Relaxed structures: MgScAu2

In MgScAu2, every Sc atom was replaced by Ti, Y or Zr. Each began in the structure of MgScAu2, and the atoms and the lattice relaxed within its symmetry.

MgScAu2 (P63/mmc), relaxed in r2SCAN+SOC:
{"group": "P6_3/mmc", "cell": {"a": 4.534, "c": 8.563}, "sites": [["Au", "4f", "1/3", "2/3", 0.5864], ["Mg", "2a", 0, 0, 0], ["Sc", "2c", "1/3", "2/3", 0.25]]}

MgTiAu2 (P63/mmc), relaxed in PBEsol:
{"group": "P6_3/mmc", "cell": {"a": 4.481, "c": 8.153}, "sites": [["Au", "4f", "1/3", "2/3", 0.584], ["Mg", "2a", 0, 0, 0], ["Ti", "2c", "1/3", "2/3", 0.25]]}

MgTiAu2 (P63/mmc), relaxed in r2SCAN+SOC:
{"group": "P6_3/mmc", "cell": {"a": 4.486, "c": 8.196}, "sites": [["Au", "4f", "1/3", "2/3", 0.5841], ["Mg", "2a", 0, 0, 0], ["Ti", "2c", "1/3", "2/3", 0.25]]}

MgZrAu2 (P63/mmc), relaxed in PBEsol:
{"group": "P6_3/mmc", "cell": {"a": 4.543, "c": 8.457}, "sites": [["Au", "4f", "1/3", "2/3", 0.5857], ["Mg", "2a", 0, 0, 0], ["Zr", "2c", "1/3", "2/3", 0.25]]}

MgZrAu2 (P63/mmc), relaxed in r2SCAN+SOC:
{"group": "P6_3/mmc", "cell": {"a": 4.551, "c": 8.519}, "sites": [["Au", "4f", "1/3", "2/3", 0.5857], ["Mg", "2a", 0, 0, 0], ["Zr", "2c", "1/3", "2/3", 0.25]]}

MgTiAu2 (P63/mmc), held on the lattice of MgScAu2, relaxed in r2SCAN:
{"group": "P6_3/mmc", "cell": {"a": 4.546, "c": 8.592}, "sites": [["Au", "4f", "1/3", "2/3", 0.5861], ["Mg", "2a", 0, 0, 0], ["Ti", "2c", "1/3", "2/3", 0.25]]}

MgTiAu2 (P63/mmc), held on the lattice of MgScAu2, relaxed in PBEsol:
{"group": "P6_3/mmc", "cell": {"a": 4.532, "c": 8.497}, "sites": [["Au", "4f", "1/3", "2/3", 0.5857], ["Mg", "2a", 0, 0, 0], ["Ti", "2c", "1/3", "2/3", 0.25]]}

MgTiAu2 (P63/mmc), held on the lattice of MgScAu2, relaxed in r2SCAN+SOC:
{"group": "P6_3/mmc", "cell": {"a": 4.534, "c": 8.563}, "sites": [["Au", "4f", "1/3", "2/3", 0.5861], ["Mg", "2a", 0, 0, 0], ["Ti", "2c", "1/3", "2/3", 0.25]]}
